Relaxed structures: Mg4NiO5

Films of Mg4NiO5 with (100) faces were cut to different thicknesses. Each has the bulk's composition, and bare surfaces. Indices refer to the conventional cell of the ordered crystal (C2/m). On the cubic axes of the simpler crystal in which Mg and Ni aren't told apart, (100) is of the type {211}. The in-plane lattice was held at the bulk's, and all atoms relaxed.

The (100) surface of Mg4NiO5 (C2/m), 4.3 Å film, spin-polarized, relaxed in PBEsol:
10
Lattice="7.255 0 0 0 2.975 0 0 0 16.4734" pbc="T T F"
O 3.521 1.488 6.729
Mg 0.213 1.488 6.782
Mg 4.597 0 7.243
O 1.231 0 7.423
Ni 2.41 1.488 8.237
O 6.038 1.488 8.237
O 3.589 0 9.051
Mg 0.223 0 9.23
O 1.299 1.488 9.744
Mg 4.607 1.488 9.692

The (100) surface of Mg4NiO5 (C2/m), 8.6 Å film, spin-polarized, relaxed in r2SCAN:
20
Lattice="7.2581 0 0 0 2.9713 0 0 0 20.7542" pbc="T T F"
O 3.683 1.486 6.633
Mg 0.299 1.486 6.73
Mg 4.673 0 7.336
O 1.212 0 7.429
O 6.111 1.486 8.097
Ni 2.528 1.486 8.168
Mg 0.014 0 9.109
O 3.651 0 9.138
O 1.184 1.486 9.993
Mg 4.826 1.486 9.97
Mg 2.407 0 10.784
O 6.049 0 10.761
O 3.582 1.486 11.616
Mg 7.219 1.486 11.645
Ni 4.705 0 12.586
O 1.122 0 12.657
O 6.021 1.486 13.325
Mg 2.561 1.486 13.419
Mg 6.934 0 14.024
O 3.55 0 14.121

The (100) surface of Mg4NiO5 (C2/m), 8.6 Å film, spin-polarized, relaxed in PBEsol:
20
Lattice="7.255 0 0 0 2.975 0 0 0 20.7542" pbc="T T F"
O 3.647 1.488 6.647
Mg 0.33 1.488 6.704
Mg 4.68 0 7.321
O 1.249 0 7.451
O 6.113 1.488 8.084
Ni 2.531 1.488 8.182
Mg 0.022 0 9.101
O 3.641 0 9.133
O 1.187 1.488 10.003
Mg 4.832 1.488 9.965
Mg 2.398 0 10.79
O 6.043 0 10.751
O 3.589 1.488 11.621
Mg 7.208 1.488 11.653
Ni 4.699 0 12.572
O 1.117 0 12.67
O 5.982 1.488 13.304
Mg 2.55 1.488 13.434
Mg 6.9 0 14.05
O 3.583 0 14.107

The (100) surface of Mg4NiO5 (C2/m), 12.8 Å film, spin-polarized, relaxed in r2SCAN:
30
Lattice="7.2581 0 0 0 2.9713 0 0 0 25.035" pbc="T T F"
O 3.671 1.486 6.645
Mg 0.27 1.486 6.734
Mg 4.655 0 7.346
O 1.192 0 7.417
O 6.093 1.486 8.115
Ni 2.505 1.486 8.172
Mg 0.012 0 9.115
O 3.645 0 9.155
O 1.184 1.486 9.961
Mg 4.821 1.486 9.963
Mg 2.395 0 10.781
O 6.041 0 10.774
O 3.61 1.486 11.668
Mg 7.231 1.486 11.68
O 1.193 0 12.517
Ni 4.822 0 12.517
Mg 2.413 1.486 13.355
O 6.035 1.486 13.367
O 3.603 0 14.261
Mg 7.249 0 14.254
O 1.202 1.486 15.074
Mg 4.823 1.486 15.072
Mg 2.374 0 15.92
O 5.999 0 15.88
O 3.551 1.486 16.92
Ni 7.139 1.486 16.863
O 1.195 0 17.618
Mg 4.989 0 17.689
Mg 2.116 1.486 18.301
O 5.974 1.486 18.39

The (100) surface of Mg4NiO5 (C2/m), 12.8 Å film, spin-polarized, relaxed in PBEsol:
30
Lattice="7.255 0 0 0 2.975 0 0 0 25.035" pbc="T T F"
Mg 0.301 1.488 6.707
O 3.637 1.488 6.659
Mg 4.665 0 7.33
O 1.231 0 7.435
O 6.098 1.488 8.107
Ni 2.51 1.488 8.184
Mg 0.022 0 9.105
O 3.638 0 9.146
O 1.188 1.488 9.966
Mg 4.827 1.488 9.962
Mg 2.393 0 10.781
O 6.037 0 10.773
O 3.619 1.488 11.668
Mg 7.221 1.488 11.682
O 1.193 0 12.517
Ni 4.82 0 12.517
Mg 2.42 1.488 13.353
O 6.021 1.488 13.367
O 3.603 0 14.262
Mg 7.247 0 14.254
O 1.197 1.488 15.069
Mg 4.813 1.488 15.073
Mg 2.363 0 15.93
O 6.002 0 15.889
O 3.542 1.488 16.928
Ni 7.131 1.488 16.851
O 1.154 0 17.6
Mg 4.975 0 17.705
Mg 2.084 1.488 18.328
O 6.004 1.488 18.376

The (100) surface of Mg4NiO5 (C2/m), 17.1 Å film, spin-polarized, relaxed in r2SCAN:
40
Lattice="7.2581 0 0 0 2.9713 0 0 0 29.3158" pbc="T T F"
O 3.669 1.486 6.644
Mg 0.268 1.486 6.735
Mg 4.654 0 7.346
O 1.19 0 7.418
O 6.091 1.486 8.117
Ni 2.504 1.486 8.172
Mg 0.011 0 9.117
O 3.643 0 9.153
O 1.181 1.486 9.963
Mg 4.819 1.486 9.963
Mg 2.393 0 10.781
O 6.039 0 10.778
O 3.607 1.486 11.661
Mg 7.229 1.486 11.682
O 1.189 0 12.522
Ni 4.815 0 12.515
Mg 2.417 1.486 13.358
O 6.036 1.486 13.381
O 3.603 0 14.236
Mg 7.245 0 14.25
O 1.194 1.486 15.08
Mg 4.81 1.486 15.065
O 6.019 0 15.935
Mg 2.38 0 15.958
O 3.609 1.486 16.794
Ni 7.24 1.486 16.8
Mg 4.827 0 17.634
O 1.19 0 17.655
Mg 2.404 1.486 18.535
O 6.016 1.486 18.538
O 3.616 0 19.353
Mg 7.236 0 19.353
O 1.154 1.486 20.163
Mg 4.786 1.486 20.199
Ni 2.293 0 21.144
O 5.964 0 21.198
O 3.608 1.486 21.898
Mg 0.144 1.486 21.97
Mg 4.53 0 22.581
O 1.128 0 22.672

The (100) surface of Mg4NiO5 (C2/m), 17.1 Å film, spin-polarized, relaxed in PBEsol:
40
Lattice="7.255 0 0 0 2.975 0 0 0 29.3158" pbc="T T F"
Mg 0.299 1.488 6.708
O 3.638 1.488 6.657
Mg 4.665 0 7.329
O 1.229 0 7.435
O 6.098 1.488 8.109
Ni 2.51 1.488 8.182
Mg 0.022 0 9.107
O 3.637 0 9.143
O 1.187 1.488 9.968
Mg 4.827 1.488 9.96
Mg 2.392 0 10.78
O 6.037 0 10.775
O 3.618 1.488 11.66
Mg 7.22 1.488 11.684
O 1.19 0 12.524
Ni 4.815 0 12.512
Mg 2.425 1.488 13.354
O 6.027 1.488 13.378
O 3.604 0 14.233
Mg 7.242 0 14.256
O 1.191 1.488 15.083
Mg 4.808 1.488 15.06
O 6.023 0 15.938
Mg 2.37 0 15.961
O 3.605 1.488 16.792
Ni 7.235 1.488 16.804
Mg 4.83 0 17.632
O 1.177 0 17.656
Mg 2.403 1.488 18.536
O 6.013 1.488 18.541
O 3.608 0 19.347
Mg 7.224 0 19.356
O 1.159 1.488 20.173
Mg 4.773 1.488 20.209
Ni 2.286 0 21.134
O 5.953 0 21.207
O 3.566 1.488 21.881
Mg 0.13 1.488 21.987
Mg 4.496 0 22.608
O 1.157 0 22.659
